Relaxed structures: Hf3WO8

Biaxial strain was applied to Hf3WO8 in the (001) plane. Positive strain is tensile. Indices refer to the conventional cell of the ordered crystal (Pmmm). On the cubic axes of the simpler crystal in which W and Hf aren't told apart, (001) is of the type {110}. The atoms and the rest of the lattice relaxed, so that the only stress is the imposed one.

Hf3WO8 (Pmmm), +1% biaxial strain in the (001) plane, relaxed in PBEsol (VASP):
{"group": "Pmmm", "cell": {"a": 3.574, "b": 5.009, "c": 7.02}, "sites": [["Hf", "1a", 0, 0, 0], ["Hf", "2t", 0.5, 0.5, 0.2518], ["O", "2o", 0.5, 0.2504, 0], ["O", "2p", 0.5, 0.2371, 0.5], ["O", "4u", 0, 0.2497, 0.2524], ["W", "1c", 0, 0, 0.5]]}

Hf3WO8 (Pmmm), +2% biaxial strain in the (001) plane, relaxed in PBEsol (VASP):
{"group": "Pmmm", "cell": {"a": 3.609, "b": 5.059, "c": 6.95}, "sites": [["Hf", "1a", 0, 0, 0], ["Hf", "2t", 0.5, 0.5, 0.2514], ["O", "2o", 0.5, 0.2488, 0], ["O", "2p", 0.5, 0.2362, 0.5], ["O", "4u", 0, 0.2517, 0.2525], ["W", "1c", 0, 0, 0.5]]}

Hf3WO8 (Pmmm), +3% biaxial strain in the (001) plane, relaxed in PBEsol (VASP):
{"group": "Pmmm", "cell": {"a": 3.644, "b": 5.108, "c": 6.879}, "sites": [["Hf", "1a", 0, 0, 0], ["Hf", "2t", 0.5, 0.5, 0.2511], ["O", "2o", 0.5, 0.2473, 0], ["O", "2p", 0.5, 0.2355, 0.5], ["O", "4u", 0, 0.2537, 0.2528], ["W", "1c", 0, 0, 0.5]]}

Hf3WO8 (Pmmm), +3% biaxial strain in the (001) plane, other dimensions held, relaxed in PBEsol (VASP):
{"group": "Pmmm", "cell": {"a": 3.644, "b": 5.108, "c": 7.088}, "sites": [["Hf", "1a", 0, 0, 0], ["Hf", "2t", 0.5, 0.5, 0.2516], ["O", "2o", 0.5, 0.25, 0], ["O", "2p", 0.5, 0.2372, 0.5], ["O", "4u", 0, 0.2502, 0.2526], ["W", "1c", 0, 0, 0.5]]}
